Computed properties of Ca2Ru3O10 (C2/m)

This crystal was built from Ba2Ru3O10 (C2/m) by replacing Ba by Ca.

How was it computed?
Structure relaxed by r2SCAN in the program VASP. Also run on that structure: GAM (VASP).

Computing times, on virtual CPUs of a shared Intel Xeon server
Method | k-points | One run
r2SCAN (VASP) | 6×6×5 | not given
r2SCAN (GPAW) | 6×6×5 | 10 min on 8 CPUs
GAM (VASP) | 6×6×5 | not given
HSE06 (VASP) | 3×3×3 | not given
PBEsol+DMFT (w2dynamics) | 8×8×6 | not given
One run is the wall time to compute the 15-atom cell from scratch, at fixed geometry with those k-points, plus any analysis of its bands, orbitals and charges, which differs between methods. DMFT's k-points and times are for primitive cells, which can have fewer atoms, and one run covers its bands and all the iterations of its loop.

A machine-learned potential finds that this structure, once disturbed, distorts and gains at least 21 meV per atom. GAM is a nonseparable gradient functional of the Minnesota family, made for molecules, including those with transition metals. The density of states is a broadened average over interpolated bands, and can be 20% or more from the value at the Fermi level itself.

Where are the atoms?
The crystal is monoclinic (C2/m). Its primitive cell in extended XYZ format, in Å:
15
Lattice="5.3953 -2.7714 -0.2355 5.3953 2.7714 -0.2355 -1.7661 0 6.3057" pbc="T T T"
O 0.479 0 3.689
O 8.545 0 2.146
O 1.814 0 0.266
O 7.211 0 5.569
O 3.377 0 2.572
O 5.648 0 3.263
O 3.859 -1.371 4.776
O 5.165 1.371 1.059
O 5.165 -1.371 1.059
O 3.859 1.371 4.776
Ru 0 0 0
Ru 4.512 -1.492 2.917
Ru 4.512 1.492 2.917
Ca 2.05 0 5.427
Ca 6.975 0 0.408

What does the calculation predict?
Formation energy (eV/atom): r2SCAN gives −1.622
Volume per atom (Å³): r2SCAN gives 12.42
Density of states within 0.4 eV of E_F (states/eV per atom): r2SCAN gives 0.57, GAM gives 0.65

It has no band gap in r2SCAN, and the states at the Fermi level are mainly Ru d and O p. The machine-learned potential SevenNet-0 has no result, as it relaxes the crystal to another structure. Dynamical mean-field theory (PBEsol+DMFT in w2dynamics; U = 4.8 eV and J = 0.62 eV on Ru d; a static U of 8 eV on O p) describes the paramagnet at 600 K. Such results depend on U and J, and some true Mott insulators stay metals. The paramagnet is a metal whose quasiparticles are damped, so its mass enhancement is rough. It has a mass enhancement of 1.7 and unscreened d moments of up to 0.8 μB.